Hexagonal TaReTe4 from first principles

TaReTe4 was derived from WReSe4 (P-6m2; itself made from WSe2 by substitution) by replacing Se by Te, then replacing W by Ta.

We optimised the atoms and lattice with plane-wave rev-vdW-DF2 in VASP, keeping the symmetry.

Computing times, on virtual CPUs of a shared server
Method | k-points | One run
rev-vdW-DF2 (VASP) | 11×11×3 | 2.6 min on 4 CPUs
One run is the wall time to compute the 6-atom cell from scratch, at fixed geometry with those k-points, plus any analysis of its bands, orbitals and charges, which differs between methods.

A machine-learned potential finds that this structure, once disturbed, distorts and gains at least 38 meV per atom. The density of states is a broadened average over interpolated bands, and can be 20% or more from the value at the Fermi level itself.

data_TaReTe4
_symmetry_space_group_name_H-M 'P-6m2'
_symmetry_Int_Tables_number 187
_cell_length_a 3.656
_cell_length_b 3.656
_cell_length_c 13.522
_cell_angle_alpha 90
_cell_angle_beta 90
_cell_angle_gamma 120
loop_
_atom_site_label
_atom_site_fract_x
_atom_site_fract_y
_atom_site_fract_z
Te1 0.3333 0.6667 0.3643
Te2 0.6667 0.3333 0.1256
Ta1 0.6667 0.3333 0.5
Re1 0.3333 0.6667 0

Formation energy (eV/atom): rev-vdW-DF2 gives −0.067
Volume per atom (Å³): rev-vdW-DF2 gives 26.08
Density of states at E_F (states/eV per atom): rev-vdW-DF2 gives 0.81

It has no band gap in rev-vdW-DF2, and the states at the Fermi level are mainly Re d and Ta d.